Orthorhombic La2PtAlGe2 from first principles

This crystal was derived from La2PtAlSi2 (Imm2; itself made from LaAlSi by substitution) by replacing Si by Ge.

We optimised the atoms and lattice with plane-wave PBE in VASP, keeping the symmetry. For comparison we relaxed it with the machine-learned potential PET-OMAD-S.

Computing times, on virtual CPUs of a shared server
Method | k-points | One run
PBE (VASP) | 8×8×8 | 2.8 min on 4 CPUs
PET-OMAD-S | n/a | under 1 s on 1 CPU
One run is the wall time to compute the 6-atom cell from scratch, at fixed geometry with those k-points, plus any analysis of its bands, orbitals and charges, which differs between methods.

The density of states is a broadened average over interpolated bands, and can be 20% or more from the value at the Fermi level itself.

The crystal is orthorhombic (Imm2). Its primitive cell in extended XYZ format, in Å:
6
Lattice="0 -4.2551 0 -4.3667 0 0 2.1833 -2.1276 -7.6238" pbc="T T T"
Al 0 -2.128 -4.463
Ge 0 -2.128 -6.966
Ge 0 -4.255 -3.155
La -2.183 -4.255 -5.814
La -2.183 -2.128 -1.816
Pt 0 -4.255 -0.658

Property | PBE | PET-OMAD-S
Formation energy (eV/atom) | −0.905 | −0.928
Volume per atom (Å³) | 23.61 | 22.79
Bulk modulus (GPa) | n/a | 80
Density of states at E_F (states/eV per atom) | 0.64 | n/a
Highest phonon at Γ (cm⁻¹) | n/a | 344

It has no band gap in PBE.

At 0 K, local-orbital PBE in the program CP2K finds no imaginary vibration at the zone centre, though PET-OMAD-S finds a vibration that is very soft or unstable.